Crystal record: Pd3Al2 (I4/mmm)

The starting structure is a calculated one from the Alexandria database (agm005530193).

Method
Structure relaxed by r2SCAN in our DFT code. Relaxed separately: PBEsol (our DFT code).

Computing times, on virtual CPUs of a shared AMD EPYC server
Method | k-points | One run
r2SCAN (our DFT code) | 12×12×12 | 59 s on 1 CPU
PBEsol (our DFT code) | 12×12×12 | 40 s on 1 CPU
r2SCAN-L (VASP) | 12×12×12 | not given
r2SCAN+rVV10 (VASP) | 12×12×12 | not given
HSE06 (our DFT code) | 10×10×10 | 52 s on 8 CPUs
One run is the wall time to compute the 5-atom cell from scratch, at fixed geometry with those k-points, plus any analysis of its bands, orbitals and charges, which differs between methods.

The plasma energy is the unscreened one, from the bands' slopes on the Fermi surface, which was sampled on a fine grid of its own, and not on the k-mesh. It is not the plasmon's energy, which is shifted by transitions between bands. Among metals that have been measured, Drude fits to optical data mostly come within 10% of such values for simple and noble metals. They are up to about 40% lower for transition metals and their compounds, and lower still for strongly correlated ones. The mean over directions is a root mean square. The resistivity is only the part that phonons cause in a perfect, ordered crystal, by the Boltzmann equation with harmonic phonons and no thermal expansion. In tests, half of 74 compounds measured 1.1 to 2 times r2SCAN's value, or 1.2 to 2.1 times PBEsol's, in part from their defects. A quarter measured more, carbides often several times as much, and a few about a third less than was computed. The mean over directions is the inverse of the mean conductivity, and is near a polycrystal's value.

Structure
The crystal is tetragonal (I4/mmm). Its primitive cell in JSON:
{"lattice_angstrom": [[0.0, -3.0484, 0.0], [-3.0484, 0.0, 0.0], [1.5242, -1.5242, -7.6925]], "species": ["Al", "Al", "Pd", "Pd", "Pd"], "fractional": [[0.3979, 0.6021, 0.2042], [0.6021, 0.3979, 0.7958], [0.0, 0.0, 0.0], [0.1887, 0.8114, 0.6227], [0.8114, 0.1887, 0.3773]]}

Properties
Method | Formation energy (eV/atom) | Volume per atom (Å³) | Resistivity from phonons at 300 K (mean over directions), in μΩ cm | Drude plasma energy (mean over directions), in eV
r2SCAN | −0.859 | 14.30 | 6.74 | 7.09
PBEsol | −0.853 | 14.13 | 7.07 | 6.99

It has no band gap in r2SCAN. It has none in HSE06 either.

Stability
At 0 K, r2SCAN finds no imaginary vibration in a supercell of 320 atoms.